Relaxed structures: Ba5Sb2OSe

In Ba5Sb2OSe, every Se atom was replaced by S or Te. Each began in the structure of Ba5Sb2OSe, and the atoms and the lattice relaxed within its symmetry.

Ba5Sb2OSe (P4/mmm), relaxed in PBEsol (VASP):
{"group": "P4/mmm", "cell": {"a": 5.111, "c": 12.337}, "sites": [["Ba", "1a", 0, 0, 0], ["Ba", "2e", 0, 0.5, 0.5], ["Ba", "2h", 0.5, 0.5, 0.2517], ["O", "1d", 0.5, 0.5, 0.5], ["Sb", "2g", 0, 0, 0.2923], ["Se", "1c", 0.5, 0.5, 0]]}

Ba5Sb2OSe (P4/mmm), relaxed in r2SCAN (VASP):
{"group": "P4/mmm", "cell": {"a": 5.182, "c": 12.518}, "sites": [["Ba", "1a", 0, 0, 0], ["Ba", "2e", 0, 0.5, 0.5], ["Ba", "2h", 0.5, 0.5, 0.2512], ["O", "1d", 0.5, 0.5, 0.5], ["Sb", "2g", 0, 0, 0.2926], ["Se", "1c", 0.5, 0.5, 0]]}

Ba5Sb2OSe (P4/mmm), relaxed in PBEsol+D3(BJ) (SIESTA):
{"group": "P4/mmm", "cell": {"a": 5.059, "c": 12.188}, "sites": [["Ba", "1a", 0, 0, 0], ["Ba", "2e", 0, 0.5, 0.5], ["Ba", "2h", 0.5, 0.5, 0.2525], ["O", "1d", 0.5, 0.5, 0.5], ["Sb", "2g", 0, 0, 0.2914], ["Se", "1c", 0.5, 0.5, 0]]}

Ba5Sb2OS (P4/mmm), unstable to distortion according to a learned potential, relaxed in PBEsol (VASP):
{"group": "P4/mmm", "cell": {"a": 5.097, "c": 12.19}, "sites": [["Ba", "1a", 0, 0, 0], ["Ba", "2e", 0, 0.5, 0.5], ["Ba", "2h", 0.5, 0.5, 0.245], ["O", "1d", 0.5, 0.5, 0.5], ["S", "1c", 0.5, 0.5, 0], ["Sb", "2g", 0, 0, 0.2902]]}

Ba5Sb2OS (P4/mmm), unstable to distortion according to a learned potential, relaxed in r2SCAN (VASP):
{"group": "P4/mmm", "cell": {"a": 5.168, "c": 12.367}, "sites": [["Ba", "1a", 0, 0, 0], ["Ba", "2e", 0, 0.5, 0.5], ["Ba", "2h", 0.5, 0.5, 0.2446], ["O", "1d", 0.5, 0.5, 0.5], ["S", "1c", 0.5, 0.5, 0], ["Sb", "2g", 0, 0, 0.2903]]}

Ba5Sb2OS (P4/mmm), unstable to distortion according to a learned potential, relaxed in PBEsol+D3(BJ) (SIESTA):
{"group": "P4/mmm", "cell": {"a": 5.045, "c": 12.059}, "sites": [["Ba", "1a", 0, 0, 0], ["Ba", "2e", 0, 0.5, 0.5], ["Ba", "2h", 0.5, 0.5, 0.2461], ["O", "1d", 0.5, 0.5, 0.5], ["S", "1c", 0.5, 0.5, 0], ["Sb", "2g", 0, 0, 0.2897]]}

Ba5Sb2OTe (P4/mmm), relaxed in PBEsol (VASP):
{"group": "P4/mmm", "cell": {"a": 5.148, "c": 12.604}, "sites": [["Ba", "1a", 0, 0, 0], ["Ba", "2e", 0, 0.5, 0.5], ["Ba", "2h", 0.5, 0.5, 0.2626], ["O", "1d", 0.5, 0.5, 0.5], ["Sb", "2g", 0, 0, 0.2968], ["Te", "1c", 0.5, 0.5, 0]]}

Ba5Sb2OTe (P4/mmm), held on the lattice of Ba5Sb2OSe, relaxed in HSE06 (VASP):
{"group": "P4/mmm", "cell": {"a": 5.167, "c": 12.501}, "sites": [["Ba", "1a", 0, 0, 0], ["Ba", "2e", 0, 0.5, 0.5], ["Ba", "2h", 0.5, 0.5, 0.2624], ["O", "1d", 0.5, 0.5, 0.5], ["Sb", "2g", 0, 0, 0.2958], ["Te", "1c", 0.5, 0.5, 0]]}

Ba5Sb2OTe (P4/mmm), held on the lattice of Ba5Sb2OSe, relaxed in PBEsol (VASP):
{"group": "P4/mmm", "cell": {"a": 5.112, "c": 12.336}, "sites": [["Ba", "1a", 0, 0, 0], ["Ba", "2e", 0, 0.5, 0.5], ["Ba", "2h", 0.5, 0.5, 0.2633], ["O", "1d", 0.5, 0.5, 0.5], ["Sb", "2g", 0, 0, 0.295], ["Te", "1c", 0.5, 0.5, 0]]}

Ba5Sb2OTe (P4/mmm), held on the lattice of Ba5Sb2OSe, relaxed in r2SCAN (VASP):
{"group": "P4/mmm", "cell": {"a": 5.182, "c": 12.518}, "sites": [["Ba", "1a", 0, 0, 0], ["Ba", "2e", 0, 0.5, 0.5], ["Ba", "2h", 0.5, 0.5, 0.263], ["O", "1d", 0.5, 0.5, 0.5], ["Sb", "2g", 0, 0, 0.2956], ["Te", "1c", 0.5, 0.5, 0]]}
